Sr4AsNbO8 (C2/m)

Sr4AsNbO8 was derived from Sr4BiNbO8 (C2/m; itself made from Sr2TiO4 by substitution) by replacing Bi by As.

How was it computed?
The geometry is from PBE (Quantum ESPRESSO, 45 Ry cutoff) under symmetry constraints. Single-point runs followed with the hybrid HSE06@PBE (GPAW) and PBEsol (VASP). Values from the machine-learned potential SevenNet-l3i5 follow a separate relaxation.

Computing times, on virtual CPUs of a shared server
Method | k-points | One run
PBE (Quantum ESPRESSO) | 7×7×4 | 5.1 min on 8 CPUs
PBEsol (VASP) | 7×7×4 | not given
HSE06@PBE (GPAW) | 4×4×2 | not given
SevenNet-l3i5 | n/a | under 1 s on 1 CPU
One run is the wall time to compute the 14-atom cell from scratch, at fixed geometry with those k-points, plus any analysis of its bands, orbitals and charges, which differs between methods.

A machine-learned potential finds that this structure, once disturbed, distorts and gains at least 49 meV per atom.

Where are the atoms?
The crystal is monoclinic, C2/m (No. 12), with a = 13.445 Å, b = 4.078 Å, c = 8.189 Å, β = 108.0°. Its sites are O 4i (0.1551, 0, 0.548), 4i (0.1735, 0, 0.106), 4i (0.0190, 0, 0.748), 2b (0, 1/2, 0), 2d (0, 1/2, 1/2); Sr 4i (0.6509, 0, 0.314), 4i (0.3581, 0, 0.159); Nb 2c (0, 0, 1/2); As 2a (0, 0, 0). Nb has 6 O at 1.97 to 2.04 Å; As has 6 O at 2.04 to 2.22 Å.

What does the calculation predict?
Property | Method and value
Band gap (eV) | PBE gives 0.13, HSE06@PBE gives 1.26, PBEsol gives 0.02
Formation energy (eV/atom) | PBE gives −2.497, SevenNet-l3i5 gives −2.470
Volume per atom (Å³) | PBE gives 15.25, SevenNet-l3i5 gives 15.25
Bulk modulus (GPa) | SevenNet-l3i5 gives 94

What is known of its stability?
At 0 K, SevenNet-l3i5 finds it unstable, with imaginary vibration at the zone centre (down to 392i cm⁻¹).